Crystal record: PtBi4 (P4/nbm)

The starting structure is that of PtPb4 (P4/nbm), with Pb replaced by Bi.

Structure relaxed by PBE in the program VASP. Relaxed separately: the machine-learned potential PET-OMat-S.

Computing times, on virtual CPUs of a shared server
Method | k-points | One run
PBE (VASP) | 5×5×5 | 3.5 min on 1 CPU
r2SCAN (VASP) | 5×5×5 | 3.5 min on 2 CPUs
PET-OMat-S | n/a | under 1 s on 1 CPU
One run is the wall time to compute the 10-atom cell from scratch, at fixed geometry with those k-points, plus any analysis of its bands, orbitals and charges, which differs between methods.

The density of states is a broadened average over interpolated bands, and can be 20% or more from the value at the Fermi level itself.

The crystal is tetragonal (P4/nbm). Its primitive cell in extended XYZ format, in Å:
10
Lattice="4.7534 0 4.7534 4.7534 0 -4.7534 0 6.4236 0" pbc="T T T"
Pt 4.753 0 0
Pt 0 0 0
Bi 7.13 1.625 -0.677
Bi 5.431 1.625 2.377
Bi 2.377 4.799 -0.677
Bi 7.13 4.799 0.677
Bi 4.076 4.799 2.377
Bi 5.431 4.799 -2.377
Bi 2.377 1.625 0.677
Bi 4.076 1.625 -2.377

At 0 K, PBE finds no imaginary vibration at the zone centre.

Property | PBE | PET-OMat-S
Formation energy (eV/atom) | −0.113 | −0.103
Volume per atom (Å³) | 29.03 | 28.61
Bulk modulus (GPa) | n/a | 65
Density of states at E_F (states/eV per atom) | 0.46 | n/a
Highest phonon at Γ (cm⁻¹) | 101 | 99

It has no band gap in PBE, and the states at the Fermi level are mainly Bi p. With 6×6×7 k-points in place of 5×5×5, PBE gives a density of states at E_F of 0.41 states/eV per atom.